Relaxed structures: Ta2O5

Shear strain was applied to Ta2O5 between [001] and [010]. The strain is the decrease of the right angle between them, in hundredths of a radian. Only the atoms relaxed in the strained cells.

Ta2O5 (C2/c), +2.25% shear strain between [001] and [010], relaxed in r2SCAN (VASP):
{"group": "P-1", "cell": {"a": 4.873, "b": 5.542, "c": 6.857, "alpha": 102.45, "beta": 110.51, "gamma": 91.29}, "sites": [["O", "2i", 0.1032, 0.2471, 0.0012], ["O", "2i", 0.1352, 0.1279, 0.4113], ["O", "2i", 0.2758, 0.6279, 0.4089], ["O", "2i", 0.3341, 0.5248, 0.7808], ["O", "2i", 0.4428, 0.0261, 0.7789], ["Ta", "2i", 0.0999, 0.2316, 0.7204], ["Ta", "2i", 0.3934, 0.2632, 0.2814]]}

Ta2O5 (C2/c), +2.25% shear strain between [001] and [010], relaxed in PBEsol (VASP):
{"group": "P-1", "cell": {"a": 4.872, "b": 5.529, "c": 6.854, "alpha": 102.34, "beta": 110.51, "gamma": 91.29}, "sites": [["O", "2i", 0.103, 0.2468, 0.0014], ["O", "2i", 0.1354, 0.1288, 0.4122], ["O", "2i", 0.2763, 0.628, 0.409], ["O", "2i", 0.3353, 0.5222, 0.7799], ["O", "2i", 0.4401, 0.0235, 0.7776], ["Ta", "2i", 0.0986, 0.2291, 0.7198], ["Ta", "2i", 0.3928, 0.2657, 0.2822]]}

Ta2O5 (C2/c), +4.5% shear strain between [001] and [010], relaxed in r2SCAN (VASP):
{"group": "P-1", "cell": {"a": 4.874, "b": 5.544, "c": 6.845, "alpha": 102.0, "beta": 110.24, "gamma": 92.58}, "sites": [["O", "2i", 0.1033, 0.2442, 0.0022], ["O", "2i", 0.1361, 0.1289, 0.4127], ["O", "2i", 0.2757, 0.629, 0.4083], ["O", "2i", 0.3338, 0.5244, 0.7824], ["O", "2i", 0.4414, 0.0271, 0.7784], ["Ta", "2i", 0.0939, 0.2298, 0.7211], ["Ta", "2i", 0.3997, 0.2598, 0.282]]}

Ta2O5 (C2/c), +4.5% shear strain between [001] and [010], relaxed in PBEsol (VASP):
{"group": "P-1", "cell": {"a": 4.873, "b": 5.53, "c": 6.842, "alpha": 101.89, "beta": 110.25, "gamma": 92.58}, "sites": [["O", "2i", 0.1034, 0.2437, 0.0025], ["O", "2i", 0.1365, 0.1301, 0.414], ["O", "2i", 0.2761, 0.6286, 0.408], ["O", "2i", 0.3349, 0.5218, 0.7817], ["O", "2i", 0.4383, 0.0243, 0.777], ["Ta", "2i", 0.0926, 0.2273, 0.7206], ["Ta", "2i", 0.3991, 0.2624, 0.283]]}

Ta2O5 (C2/c), +6.75% shear strain between [001] and [010], relaxed in r2SCAN (VASP):
{"group": "P-1", "cell": {"a": 4.875, "b": 5.545, "c": 6.833, "alpha": 101.56, "beta": 109.98, "gamma": 93.87}, "sites": [["O", "2i", 0.1032, 0.2413, 0.003], ["O", "2i", 0.1367, 0.1305, 0.4142], ["O", "2i", 0.2754, 0.6309, 0.4082], ["O", "2i", 0.3342, 0.5242, 0.7845], ["O", "2i", 0.4407, 0.0284, 0.7784], ["Ta", "2i", 0.0882, 0.2285, 0.7216], ["Ta", "2i", 0.4051, 0.256, 0.2823]]}

Ta2O5 (C2/c), +6.75% shear strain between [001] and [010], relaxed in PBEsol (VASP):
{"group": "P-1", "cell": {"a": 4.874, "b": 5.531, "c": 6.83, "alpha": 101.45, "beta": 109.99, "gamma": 93.87}, "sites": [["O", "2i", 0.1034, 0.2407, 0.0035], ["O", "2i", 0.1372, 0.132, 0.4157], ["O", "2i", 0.2758, 0.6301, 0.4077], ["O", "2i", 0.3354, 0.5214, 0.784], ["O", "2i", 0.4372, 0.0255, 0.7767], ["Ta", "2i", 0.0868, 0.2259, 0.7212], ["Ta", "2i", 0.4047, 0.2587, 0.2834]]}
